Relaxed structures: Pb2Sn2S3Se3

Sheets with different numbers of (100) layers were taken from layered Pb2Sn2S3Se3, stacked as in the bulk. Indices refer to the conventional cell of the ordered crystal (C2/m). Each sheet stands free in vacuum, and its atoms and in-plane lattice relaxed.

A sheet of Pb2Sn2S3Se3 (C2/m), 1 layer, relaxed in PBE+D3(BJ) (Quantum ESPRESSO):
10
Lattice="3.9794 0 0 0 6.9866 0 0 0 19.646" pbc="T T F"
Se 1.99 5.687 6.507
S 0 2.609 6.633
Pb 1.99 1.213 7.947
Sn 0 4.709 8.046
S 0 0 9.823
Se 1.99 3.493 9.823
Sn 0 2.278 11.6
Pb 1.99 5.774 11.699
S 0 4.378 13.013
Se 1.99 1.299 13.139

A sheet of Pb2Sn2S3Se3 (C2/m), 2 layers, relaxed in PBE+D3(BJ) (Quantum ESPRESSO):
20
Lattice="3.9827 0 0 0 7.0022 0 0 0 28.5216" pbc="T T F"
Se 1.991 5.597 6.428
S 0 2.545 6.563
Pb 1.991 1.13 7.854
Sn 0 4.651 7.988
S 0 6.814 9.629
Se 1.991 3.452 9.712
Sn 0 2.32 11.624
Pb 1.991 5.77 11.59
S 0 4.432 12.984
Se 1.991 1.237 13.121
Se 0 6.586 15.401
S 1.991 3.39 15.538
Pb 0 2.053 16.931
Sn 1.991 5.503 16.897
Se 0 4.371 18.81
S 1.991 1.009 18.893
Sn 1.991 3.172 20.534
Pb 0 6.692 20.668
S 1.991 5.278 21.959
Se 0 2.226 22.093
